Relaxed structures: W2Mo2STe7

Sheets with different numbers of (001) layers were taken from layered W2Mo2STe7, stacked as in the bulk. Indices refer to the conventional cell of the ordered crystal (Pm). Each sheet stands free in vacuum, and its atoms and in-plane lattice relaxed.

A sheet of W2Mo2STe7 (Pm), 1 layer, relaxed in PBE+D3(BJ) (GPAW):
12
Lattice="3.3908 0 0 0 6.2731 0 0 0 23.5391" pbc="T T F"
Te 0 3.232 6.433
Te 1.695 0.16 7.03
W 1.695 2.604 8.427
Mo 0 4.836 8.616
Te 0 1.016 10.01
S 1.695 4.215 10.2
Te 1.695 2.134 12.95
Te 0 5.201 13.518
Mo 0 2.772 14.933
W 1.695 0.497 15.108
Te 1.695 4.338 16.522
Te 0 1.135 17.104

A sheet of W2Mo2STe7 (Pm), 2 layers, relaxed in PBE+D3(BJ) (GPAW):
24
Lattice="3.4069 0 0 0 6.2729 0 0 0 36.693" pbc="T T F"
Te 0 3.189 6.397
Te 1.703 0.117 6.995
W 1.703 2.566 8.388
Mo 0 4.796 8.577
Te 0 0.978 9.962
S 1.703 4.179 10.157
Te 1.703 2.098 12.872
Te 0 5.183 13.446
Mo 0 2.743 14.843
W 1.703 0.471 15.037
Te 1.703 4.3 16.397
Te 0 1.129 17.024
Te 0 4.739 19.682
Te 1.703 1.678 20.311
W 1.703 4.129 21.678
Mo 0 0.081 21.864
Te 0 2.538 23.247
S 1.703 5.737 23.445
Te 1.703 3.64 26.138
Te 0 0.438 26.71
Mo 0 4.279 28.112
W 1.703 2.003 28.291
Te 1.703 5.839 29.698
Te 0 2.64 30.282
